Relaxed structures: Sr2PbHf3O9

In Sr2PbHf3O9, every Sr atom was replaced by Ca or Ba. Each began in the structure of Sr2PbHf3O9, and the atoms and the lattice relaxed within its symmetry.

Ba2PbHf3O9 (P4/mmm), unstable to distortion according to a learned potential, relaxed in PBE (VASP):
{"group": "P4/mmm", "cell": {"a": 4.18, "c": 12.535}, "sites": [["Ba", "2h", 0.5, 0.5, 0.1676], ["Hf", "1a", 0, 0, 0], ["Hf", "2g", 0, 0, 0.3353], ["O", "1b", 0, 0, 0.5], ["O", "2f", 0, 0.5, 0], ["O", "2g", 0, 0, 0.1675], ["O", "4i", 0, 0.5, 0.3344], ["Pb", "1d", 0.5, 0.5, 0.5]]}

Ca2PbHf3O9 (P4/mmm), held on the lattice of Sr2PbHf3O9, relaxed in PBE (VASP):
{"group": "P4/mmm", "cell": {"a": 4.142, "c": 12.431}, "sites": [["Ca", "2h", 0.5, 0.5, 0.1658], ["Hf", "1a", 0, 0, 0], ["Hf", "2g", 0, 0, 0.3303], ["O", "1b", 0, 0, 0.5], ["O", "2f", 0, 0.5, 0], ["O", "2g", 0, 0, 0.1656], ["O", "4i", 0, 0.5, 0.326], ["Pb", "1d", 0.5, 0.5, 0.5]]}
